Relaxed structures: CoCuSi4

Films of CoCuSi4 with (11-20) faces were cut to different thicknesses. Each has the bulk's composition, and bare surfaces. Indices refer to the conventional cell of the ordered crystal (R-3m). On the cubic axes of the simpler crystal in which Co and Cu aren't told apart, (11-20) is of the type {110}. The in-plane lattice was held at the bulk's, and all atoms relaxed.

The (11-20) surface of CoCuSi4 (R-3m), 3.9 Å film, relaxed in PBE:
12
Lattice="6.7158 -0.0028 0 -2.2428 6.3411 0 0 0 14.9406" pbc="T T F"
Cu -1.121 3.171 6.302
Co 3.358 -0.001 6.488
Si 3.201 2.356 6.528
Si 1.272 3.982 6.528
Si 5.603 0.669 6.644
Si -1.13 5.669 6.644
Si -0.009 2.499 8.296
Si 4.482 3.84 8.296
Si 2.394 0.811 8.412
Si 2.079 5.527 8.412
Co 2.236 3.169 8.453
Cu 0 0 8.639

The (11-20) surface of CoCuSi4 (R-3m), 5.8 Å film, relaxed in PBE:
18
Lattice="6.7158 -0.0028 0 -2.2428 6.3411 0 0 0 16.8812" pbc="T T F"
Si 5.616 0.672 6.405
Cu -1.121 3.171 6.444
Si -1.143 5.666 6.405
Si 3.233 2.367 6.474
Si 1.24 3.971 6.474
Co 3.358 -0.001 6.59
Cu 0 0 8.441
Si 2.325 0.826 8.441
Si 0.058 2.414 8.441
Co 2.236 3.169 8.441
Si 4.415 3.925 8.441
Si 2.148 5.513 8.441
Co 3.358 -0.001 10.291
Si 3.233 2.367 10.408
Cu -1.121 3.171 10.437
Si 1.24 3.971 10.408
Si 5.616 0.672 10.477
Si -1.143 5.666 10.477

The (11-20) surface of CoCuSi4 (R-3m), 7.8 Å film, relaxed in PBE:
24
Lattice="6.7158 -0.0028 0 -2.2428 6.3411 0 0 0 18.8218" pbc="T T F"
Cu -1.121 3.171 6.351
Si 3.218 2.367 6.48
Si 1.254 3.971 6.48
Co 3.358 -0.001 6.576
Si 5.623 0.665 6.551
Si -1.15 5.673 6.551
Si 0.093 2.402 8.265
Si 4.38 3.936 8.265
Si 2.341 0.824 8.417
Si 2.132 5.514 8.417
Co 2.236 3.169 8.511
Cu 0 0 8.648
Cu -1.121 3.171 10.174
Co 3.358 -0.001 10.31
Si 3.254 2.343 10.405
Si 1.219 3.995 10.405
Si 5.501 0.766 10.557
Si -1.028 5.573 10.557
Co 2.236 3.169 12.246
Si 2.376 0.8 12.342
Si -0.029 2.503 12.271
Si 4.502 3.836 12.271
Si 2.097 5.538 12.342
Cu 0 0 12.471
